Relaxed structures: MgRuGa

In MgRuGa, every Ru atom was replaced by Fe, Co, Ni or Ir. Each began in the structure of MgRuGa, and the atoms and the lattice relaxed within its symmetry.

MgRuGa (I4mm), relaxed in PBEsol (our DFT code):
{"group": "I4mm", "cell": {"a": 3.177, "c": 9.03}, "sites": [["Ga", "2a", 0, 0, 0.3024], ["Mg", "2a", 0, 0, 0.9996], ["Ru", "2a", 0, 0, 0.6761]]}

MgRuGa (I4mm), relaxed in LDA (GPAW):
{"group": "I4mm", "cell": {"a": 3.152, "c": 8.907}, "sites": [["Ga", "2a", 0, 0, 0.3032], ["Mg", "2a", 0, 0, 0.9997], ["Ru", "2a", 0, 0, 0.6752]]}

MgRuGa (I4mm), relaxed in r2SCAN (VASP):
{"group": "I4mm", "cell": {"a": 3.192, "c": 8.968}, "sites": [["Ga", "2a", 0, 0, 0.3032], ["Mg", "2a", 0, 0, 0.9999], ["Ru", "2a", 0, 0, 0.675]]}

MgRuGa (I4mm), relaxed in HSE06 (our DFT code):
{"group": "I4mm", "cell": {"a": 3.189, "c": 9.047}, "sites": [["Ga", "2a", 0, 0, 0.2997], ["Mg", "2a", 0, 0, 0.0016], ["Ru", "2a", 0, 0, 0.6767]]}

MgRuGa (I4mm), relaxed in HISS (our DFT code):
{"group": "I4mm", "cell": {"a": 3.182, "c": 8.978}, "sites": [["Ga", "2a", 0, 0, 0.2993], ["Mg", "2a", 0, 0, 0.0018], ["Ru", "2a", 0, 0, 0.677]]}

MgFeGa (I4mm), spin-polarized, not the ground state, relaxed in LDA (GPAW):
{"group": "I4mm", "cell": {"a": 2.988, "c": 9.293}, "sites": [["Fe", "2a", 0, 0, 0.6776], ["Ga", "2a", 0, 0, 0.2962], ["Mg", "2a", 0, 0, 0.0044]]}

MgFeGa (I4mm), spin-polarized, not the ground state, relaxed in r2SCAN (VASP) (doubtful):
{"group": "I4mm", "cell": {"a": 3.169, "c": 9.339}, "sites": [["Fe", "2a", 0, 0, 0.6855], ["Ga", "2a", 0, 0, 0.2957], ["Mg", "2a", 0, 0, 0.9969]]}

MgFeGa (I4mm), spin-polarized, not the ground state, relaxed in HSE06 (our DFT code) (doubtful):
{"group": "I4mm", "cell": {"a": 3.26, "c": 9.429}, "sites": [["Fe", "2a", 0, 0, 0.6895], ["Ga", "2a", 0, 0, 0.296], ["Mg", "2a", 0, 0, 0.9926]]}

MgFeGa (I4mm), spin-polarized, not the ground state, relaxed in HISS (our DFT code) (doubtful):
{"group": "I4mm", "cell": {"a": 3.287, "c": 9.411}, "sites": [["Fe", "2a", 0, 0, 0.6888], ["Ga", "2a", 0, 0, 0.2989], ["Mg", "2a", 0, 0, 0.9905]]}

MgCoGa (I4mm), spin-polarized, relaxed in LDA (GPAW):
{"group": "I4mm", "cell": {"a": 2.984, "c": 9.233}, "sites": [["Co", "2a", 0, 0, 0.6761], ["Ga", "2a", 0, 0, 0.2981], ["Mg", "2a", 0, 0, 0.0038]]}

MgCoGa (I4mm), spin-polarized, relaxed in r2SCAN (VASP):
{"group": "I4mm", "cell": {"a": 3.052, "c": 9.199}, "sites": [["Co", "2a", 0, 0, 0.6775], ["Ga", "2a", 0, 0, 0.298], ["Mg", "2a", 0, 0, 0.0027]]}

MgCoGa (I4mm), spin-polarized, relaxed in HSE06 (our DFT code) (doubtful):
{"group": "I4mm", "cell": {"a": 3.135, "c": 9.468}, "sites": [["Co", "2a", 0, 0, 0.6737], ["Ga", "2a", 0, 0, 0.3014], ["Mg", "2a", 0, 0, 0.0029]]}

MgCoGa (I4mm), spin-polarized, relaxed in HISS (our DFT code) (doubtful):
{"group": "I4mm", "cell": {"a": 3.139, "c": 9.464}, "sites": [["Co", "2a", 0, 0, 0.6742], ["Ga", "2a", 0, 0, 0.3016], ["Mg", "2a", 0, 0, 0.0024]]}

MgNiGa (I4mm), relaxed in LDA (GPAW):
{"group": "I4mm", "cell": {"a": 3.039, "c": 9.003}, "sites": [["Ga", "2a", 0, 0, 0.3], ["Mg", "2a", 0, 0, 0.001], ["Ni", "2a", 0, 0, 0.6771]]}

MgNiGa (I4mm), relaxed in HSE06 (our DFT code):
{"group": "I4mm", "cell": {"a": 3.104, "c": 9.092}, "sites": [["Ga", "2a", 0, 0, 0.299], ["Mg", "2a", 0, 0, 0.0006], ["Ni", "2a", 0, 0, 0.6785]]}

MgNiGa (I4mm), relaxed in HISS (our DFT code):
{"group": "I4mm", "cell": {"a": 3.089, "c": 9.069}, "sites": [["Ga", "2a", 0, 0, 0.2985], ["Mg", "2a", 0, 0, 0.0006], ["Ni", "2a", 0, 0, 0.679]]}

MgIrGa (I4mm), relaxed in LDA (GPAW):
{"group": "I4mm", "cell": {"a": 3.138, "c": 8.916}, "sites": [["Ga", "2a", 0, 0, 0.3133], ["Ir", "2a", 0, 0, 0.6688], ["Mg", "2a", 0, 0, 0.996]]}

MgIrGa (I4mm), relaxed in r2SCAN (VASP):
{"group": "I4mm", "cell": {"a": 3.165, "c": 9.034}, "sites": [["Ga", "2a", 0, 0, 0.3126], ["Ir", "2a", 0, 0, 0.6693], ["Mg", "2a", 0, 0, 0.9962]]}

MgIrGa (I4mm), relaxed in HSE06 (our DFT code):
{"group": "I4mm", "cell": {"a": 3.144, "c": 9.147}, "sites": [["Ga", "2a", 0, 0, 0.312], ["Ir", "2a", 0, 0, 0.6691], ["Mg", "2a", 0, 0, 0.997]]}

MgIrGa (I4mm), relaxed in HISS (our DFT code):
{"group": "I4mm", "cell": {"a": 3.129, "c": 9.093}, "sites": [["Ga", "2a", 0, 0, 0.3124], ["Ir", "2a", 0, 0, 0.669], ["Mg", "2a", 0, 0, 0.9967]]}

MgCoGa (I4mm), held on the lattice of MgRuGa, spin-polarized, relaxed in PBEsol (our DFT code):
{"group": "I4mm", "cell": {"a": 3.177, "c": 9.03}, "sites": [["Co", "2a", 0, 0, 0.6831], ["Ga", "2a", 0, 0, 0.2959], ["Mg", "2a", 0, 0, 0.9991]]}

MgCoGa (I4mm), held on the lattice of MgRuGa, spin-polarized, relaxed in LDA (GPAW):
{"group": "I4mm", "cell": {"a": 3.152, "c": 8.906}, "sites": [["Co", "2a", 0, 0, 0.6818], ["Ga", "2a", 0, 0, 0.297], ["Mg", "2a", 0, 0, 0.9993]]}

MgCoGa (I4mm), held on the lattice of MgRuGa, spin-polarized, relaxed in r2SCAN (VASP):
{"group": "I4mm", "cell": {"a": 3.192, "c": 8.968}, "sites": [["Co", "2a", 0, 0, 0.68], ["Ga", "2a", 0, 0, 0.2983], ["Mg", "2a", 0, 0, 0.9999]]}

MgCoGa (I4mm), held on the lattice of MgRuGa, spin-polarized, relaxed in HSE06 (our DFT code) (doubtful):
{"group": "I4mm", "cell": {"a": 3.189, "c": 9.047}, "sites": [["Co", "2a", 0, 0, 0.6727], ["Ga", "2a", 0, 0, 0.3043], ["Mg", "2a", 0, 0, 0.0011]]}

MgCoGa (I4mm), held on the lattice of MgRuGa, spin-polarized, relaxed in HISS (our DFT code) (doubtful):
{"group": "I4mm", "cell": {"a": 3.182, "c": 8.975}, "sites": [["Co", "2a", 0, 0, 0.6721], ["Ga", "2a", 0, 0, 0.3065], ["Mg", "2a", 0, 0, 0.9995]]}
